Relaxed structures: MgBeSn2P2As2

In MgBeSn2P2As2, a fraction x of the Sn atoms was replaced by Pb. Every composition used one cell of 8 atoms with 2 of these sites, and the atoms and the lattice relaxed.

MgBeSn2P2As2 (P1), relaxed in r2SCAN (our DFT code):
8
Lattice="5.7129 -0.0001 0.0022 -0.0007 5.7079 0 -2.8873 -2.8257 5.7705" pbc="T T T"
Mg 5.064 0.669 0.003
As 0.576 2.331 1.543
P 3.735 4.918 1.559
Sn 2.213 0.772 2.887
Be -0.783 3.632 2.886
As 0.603 -0.82 4.23
P -1.986 2.339 4.211
Sn -0.69 0.83 5.771

MgBeSn2P2As2 (P1), relaxed in SG4 (VASP):
8
Lattice="5.6675 0.0001 -0.0013 -0.0006 5.6603 0.0008 -2.868 -2.8014 5.7517" pbc="T T T"
Mg 5.034 0.65 0.001
As 0.548 2.329 1.546
P 3.714 4.873 1.562
Sn 2.193 0.77 2.875
Be -0.787 3.608 2.877
As 0.588 -0.835 4.208
P -1.959 2.332 4.187
Sn -0.683 0.826 5.751

MgBeSn2P2As2 (P1), relaxed in TPSS (VASP):
8
Lattice="5.7403 0.0001 0.002 -0.0006 5.7332 0.0021 -2.9015 -2.8362 5.807" pbc="T T T"
Mg 5.093 0.666 0.004
As 0.569 2.348 1.557
P 3.762 4.939 1.573
Sn 2.224 0.778 2.905
Be -0.796 3.651 2.906
P -1.992 2.359 4.237
As 0.603 -0.833 4.254
Sn -0.69 0.836 5.808

MgBeSn2P2As2 (P1), relaxed in HISS+SOC (our DFT code):
8
Lattice="5.6818 -0.0001 0.0013 -0.0007 5.6768 -0.0008 -2.8725 -2.8111 5.7321" pbc="T T T"
Mg 5.035 0.665 0.002
As 0.591 2.317 1.534
P 3.697 4.891 1.547
Sn 2.203 0.767 2.866
Be -0.779 3.611 2.866
As 0.599 -0.797 4.2
P -1.978 2.309 4.183
Sn -0.688 0.826 5.731

MgBeSnPbP2As2 (P1), relaxed in PBEsol (our DFT code):
8
Lattice="5.7346 -0.0005 -0.0011 -0.0011 5.7308 0.0031 -2.9015 -2.8337 5.797" pbc="T T T"
Mg 5.097 0.661 0.002
As 0.514 2.406 1.521
P 3.8 4.886 1.541
Pb 2.21 0.779 2.898
Be -0.793 3.652 2.902
As 0.548 -0.882 4.28
P -1.936 2.404 4.257
Sn -0.69 0.837 5.797

MgBeSnPbP2As2 (P1), relaxed in SG4 (VASP):
8
Lattice="5.7187 -0.0005 -0.0025 -0.0011 5.7139 0.004 -2.8947 -2.8244 5.7869" pbc="T T T"
Mg 5.087 0.654 0.001
As 0.507 2.404 1.519
P 3.79 4.873 1.541
Pb 2.202 0.778 2.893
Be -0.795 3.643 2.897
P -1.928 2.398 4.248
As 0.544 -0.885 4.272
Sn -0.686 0.838 5.787

MgBeSnPbP2As2 (P1), relaxed in TPSS (VASP):
8
Lattice="5.8024 -0.0001 0.0012 -0.0007 5.7981 0.0077 -2.9336 -2.8626 5.8421" pbc="T T T"
Mg 5.156 0.672 0.005
As 0.525 2.434 1.527
P 3.852 4.941 1.549
Pb 2.236 0.788 2.924
Be -0.805 3.694 2.929
As 0.552 -0.888 4.323
P -1.958 2.439 4.305
Sn -0.693 0.853 5.846

MgBeSnPbP2As2 (P1), relaxed in HSE06 (VASP):
8
Lattice="5.7501 -0.0001 0.0007 -0.0007 5.746 0.0029 -2.9077 -2.8416 5.7881" pbc="T T T"
Mg 5.102 0.672 0.003
As 0.543 2.396 1.518
P 3.796 4.906 1.537
Pb 2.221 0.777 2.895
Be -0.789 3.655 2.897
As 0.557 -0.861 4.274
P -1.956 2.392 4.255
Sn -0.692 0.843 5.789

MgBeSnPbP2As2 (P1), relaxed in HISS+SOC (our DFT code):
8
Lattice="5.7252 0 0.0007 -0.0006 5.7217 0.0027 -2.8951 -2.8298 5.7596" pbc="T T T"
Mg 5.079 0.669 0.002
As 0.558 2.378 1.513
P 3.762 4.892 1.531
Pb 2.213 0.774 2.881
Be -0.786 3.64 2.883
P -1.954 2.365 4.231
As 0.562 -0.838 4.25
Sn -0.69 0.838 5.761

MgBePb2P2As2 (P1), relaxed in PBEsol (our DFT code):
8
Lattice="5.7561 -0.0011 0.001 -0.0018 5.744 0.002 -2.9098 -2.841 5.912" pbc="T T T"
Mg 5.119 0.663 0.005
As 0.477 2.379 1.591
P 3.855 4.942 1.608
Pb 2.219 0.783 2.957
Be -0.808 3.664 2.958
As 0.592 -0.934 4.321
P -1.981 2.447 4.309
Pb -0.683 0.827 5.911

MgBePb2P2As2 (P1), relaxed in SG4 (VASP):
8
Lattice="5.7386 -0.001 -0.0009 -0.0016 5.7259 0.0024 -2.9031 -2.8318 5.9042" pbc="T T T"
Mg 5.109 0.656 0.004
As 0.469 2.377 1.59
P 3.843 4.928 1.607
Pb 2.21 0.783 2.952
Be -0.812 3.655 2.955
As 0.589 -0.938 4.313
P -1.973 2.439 4.302
Pb -0.679 0.825 5.903

MgBePb2P2As2 (P1), relaxed in TPSS (VASP):
8
Lattice="5.8292 -0.0007 0.0053 -0.0013 5.8186 0.0065 -2.9427 -2.8736 5.9691" pbc="T T T"
Mg 5.183 0.674 0.009
As 0.482 2.404 1.606
P 3.916 5.009 1.627
Pb 2.249 0.796 2.989
Be -0.82 3.713 2.992
As 0.606 -0.945 4.369
P -2.01 2.491 4.361
Pb -0.686 0.839 5.973

MgBePb2P2As2 (P1), relaxed in HSE06 (VASP):
8
Lattice="5.7715 0 0.0038 -0.0007 5.7663 0.0031 -2.9153 -2.8514 5.8898" pbc="T T T"
Mg 5.123 0.676 0.006
As 0.509 2.37 1.581
P 3.848 4.963 1.599
Pb 2.233 0.783 2.948
Be -0.798 3.672 2.949
As 0.599 -0.903 4.312
P -1.998 2.435 4.3
Pb -0.687 0.838 5.892

MgBePb2P2As2 (P1), relaxed in HISS+SOC (our DFT code):
8
Lattice="5.7438 0.0002 0.0033 -0.0004 5.7376 0.003 -2.9019 -2.8375 5.8491" pbc="T T T"
Mg 5.098 0.671 0.005
As 0.53 2.355 1.569
P 3.807 4.941 1.586
Pb 2.222 0.779 2.928
Be -0.794 3.654 2.928
As 0.598 -0.876 4.284
P -1.991 2.402 4.27
Pb -0.686 0.834 5.851
